Relaxed structures: IrAgSi2

One point defect at a time was put into IrAgSi2: Ir vacancy; Si interstitial. The perfect cell has 32 atoms. Its lattice was held, and the atoms relaxed.

A neutral Ir vacancy in IrAgSi2 (Pmn21), 32-atom cell, relaxed in PBEsol:
31
Lattice="0 5.5844 6.0681 0 -5.5844 6.0681 7.1356 -5.5844 0" pbc="T T T"
Si 3.645 -3.28 0.516
Ag 1.784 -1.403 1.177
Ir 5.552 -4.2 1.866
Si 7.037 -6.007 2.612
Si 5.417 -2.365 3.515
Si 1.784 -2.305 3.52
Ag 3.611 -4.111 4.098
Ag 0.266 1.512 4.089
Ir 7.115 -7.022 4.888
Ir 3.682 -6.931 4.941
Ir 3.589 -1.438 4.888
Ir 7.022 -1.346 4.941
Si 5.455 -5.199 5.581
Si 1.784 0.23 5.613
Si 5.249 0.385 5.581
Si 1.784 -5.146 5.73
Si 0.168 -3.364 6.543
Si 3.4 -3.364 6.543
Si 7.058 -3.28 6.584
Ag 5.432 -7.071 7.177
Ag 5.271 -1.487 7.177
Ag 1.784 -1.566 7.282
Ir 5.152 -4.2 7.934
Ir 1.784 1.4 7.851
Si 7.116 -5.889 8.61
Si 3.587 -0.305 8.61
Si 3.666 -6.007 8.681
Si 5.286 -2.365 9.583
Si 1.784 -2.036 9.79
Ag 3.301 -4.072 10.158
Ag 7.092 -4.111 10.166

A neutral Si interstitial in IrAgSi2 (Pmn21), 32-atom cell, relaxed in PBEsol:
33
Lattice="0 5.5844 6.0681 0 -5.5844 6.0681 7.1356 -5.5844 0" pbc="T T T"
Si 3.565 -3.645 1.259
Ag 2.466 -1.412 1.404
Ir 5.663 -4.492 1.521
Si 7.069 -6.204 2.469
Si 5.487 -2.054 3.473
Si 1.796 -2.537 3.745
Ag 6.657 -4.084 4.051
Si 1.736 0.25 4.367
Ag 3.865 -4.046 4.454
Ir 3.603 -1.233 4.655
Ir 7.073 -6.929 4.81
Ir 0.365 4.093 4.823
Si 1.723 2.22 5.582
Si 1.745 -5.244 5.697
Si 5.673 -0.334 5.67
Si 5.531 -5.223 5.898
Si 0.164 -3.131 6.511
Si 3.503 -3.584 6.841
Ag 1.77 -1.06 6.788
Ag 5.151 -7.371 6.902
Si 6.986 -2.373 7.037
Ag 4.453 -1.471 7.408
Ir 1.578 -4.43 8.035
Ir 5.541 -4.074 8.02
Ir 1.399 1.557 7.953
Si 7.069 -5.968 8.482
Si 3.721 -5.378 8.822
Si 3.052 -0.079 8.816
Si 1.746 -2.296 9.058
Si 5.185 -2.156 9.71
Ag 7.059 -4.186 10.319
Ir 3.169 -1.447 10.787
Ag 4.27 -4.056 10.98
